Tetragonal HfScTi2Bi2 from first principles

This crystal was derived from HfZrTi2Bi2 (I4mm) by replacing Zr by Sc.

Structure relaxed by r2SCAN in the program VASP. Also run on that structure: OFR2 (VASP). Relaxed separately: PBEsol (VASP) and the machine-learned potential PET-OMAD-S.

Computing times, on virtual CPUs of a shared Intel Xeon server
Method | k-points | One run
r2SCAN (VASP) | 9×9×9 | not given
r2SCAN (GPAW) | 9×9×9 | 11 min on 8 CPUs
PBEsol (VASP) | 9×9×9 | not given
OFR2 (VASP) | 9×9×9 | not given
PET-OMAD-S | n/a | under 1 s on 1 CPU
One run is the wall time to compute the 6-atom cell from scratch, at fixed geometry with those k-points, plus any analysis of its bands, orbitals and charges, which differs between methods.

OFR2 is an orbital-free form of r2SCAN, made for metals, which takes the density's Laplacian in place of the kinetic energy density. The density of states is a broadened average over interpolated bands, and can be 20% or more from the value at the Fermi level itself.

{"space_group": "I4mm (No. 107)", "abc_angstrom": [4.063, 4.063, 15.746], "angles": [90, 90, 90], "sites": [["Ti", "4b", 0, 0.5, 0.3212], ["Sc", "2a", 0, 0, 0.6426], ["Hf", "2a", 0, 0, 0.9948], ["Bi", "2a", 0, 0, 0.4537], ["Bi", "2a", 0, 0, 0.1865]]}

Method | Formation energy (eV/atom) | Volume per atom (Å³) | Bulk modulus (GPa) | Density of states at E_F (states/eV per atom)
r2SCAN | −0.339 | 21.66 | n/a | 0.75
PBEsol | −0.331 | 21.06 | n/a | 0.80
PET-OMAD-S | −0.332 | 21.06 | 94 | n/a
OFR2 | n/a | n/a | n/a | 0.81

It has no band gap in r2SCAN, and the states at the Fermi level are mainly Ti d.

At 0 K, PET-OMAD-S finds it unstable, with imaginary vibration in a supercell of 24 atoms (down to 66i cm⁻¹).